Crystal record: Zn2ZrSn3O10 (Cm)

Zn2ZrSn3O10 was modelled from FeTi2O5 (Cmcm) by replacing 25% of the Ti by Zr in an ordered pattern, then replacing Fe by Zn, then replacing Ti by Sn.

Method
Our DFT code relaxed the cell in HSE06, with our DFT code's soft PAW datasets, plane waves to 420 eV, Gaussian smearing of 0.02 eV. A copy was also relaxed with r2SCAN (our DFT code) and the machine-learned potential SevenNet-0.

Computing times, on virtual CPUs of a shared AMD EPYC server
Method | k-points | One run
HSE06 (our DFT code) | 7×7×3 | 97 s on 6 CPUs
HSE06 (VASP) | 4×4×2 | not given
r2SCAN (our DFT code) | 7×7×3 | 2.2 min on 1 CPU
OFR2 (VASP) | 7×7×3 | not given
r2SCANh (our DFT code) | 4×4×2 | 2.2 min on 2 CPUs
G0W0@r2SCAN (VASP) | 4×4×2 | not given
G0W0+BSE (VASP) | 7×7×2 | not given
SevenNet-0 | n/a | under 1 s on 1 CPU
One run is the wall time to compute the 16-atom cell from scratch, at fixed geometry with those k-points, plus any analysis of its bands, orbitals and charges, which differs between methods. Semilocal runs correct the energies, forces and stresses of HSE06 (VASP) for a coarse k-mesh, and a single run's time leaves them out. The time of a method with +BSE in its name includes its semilocal bands and screening, but not the run whose gap it borrows.

Structure
The crystal is monoclinic (Cm). Its primitive cell in extended XYZ format, in Å:
16
Lattice="1.9653 -5.166 -0.0384 1.9653 5.166 0.0384 0 0.0823 10.3914" pbc="T T T"
O 1.965 2.858 2.6
O 1.965 -2.798 7.824
O 1.965 -4.633 1.142
O 1.965 4.751 9.273
O 1.965 4.653 6.372
O 1.965 -4.63 3.994
O 1.965 -1.969 0.611
O 1.965 2.097 9.808
O 1.965 2.023 5.776
O 1.965 -1.956 4.497
Zr 1.965 -3.727 5.884
Sn 1.965 3.766 4.48
Sn 1.965 3.766 0.726
Sn 1.965 -3.644 9.704
Zn 1.965 -3.292 2.572
Zn 1.965 3.393 7.868

Stability
At 0 K, PBEsol in our DFT code finds no imaginary vibration at the zone centre.

Properties
Property | HSE06 | r2SCAN | SevenNet-0
Band gap (eV) | 3.51 | 2.33 | n/a
Formation energy (eV/atom) | −1.926 | −2.066 | −1.876
Volume per atom (Å³) | 13.19 | 13.22 | 13.77
Bulk modulus (GPa) | n/a | n/a | 137
Harmonic-mean electron mass (m_e) | 0.335 | 0.328 | n/a

In HSE06 the gap is indirect; the conduction edge is mainly Sn s and O s. Excitons were added by the Bethe-Salpeter equation (G0W0+BSE, in VASP), on r2SCAN bands moved rigidly to the gap of G0W0@r2SCAN. The equation's k-mesh and limited bands can put its refractive index 5% off, or 10% near the absorption edge. Too narrow a borrowed gap puts the excitons too low by as much, and an index too high. In G0W0+BSE, the mean refractive index at 589 nm is 1.98.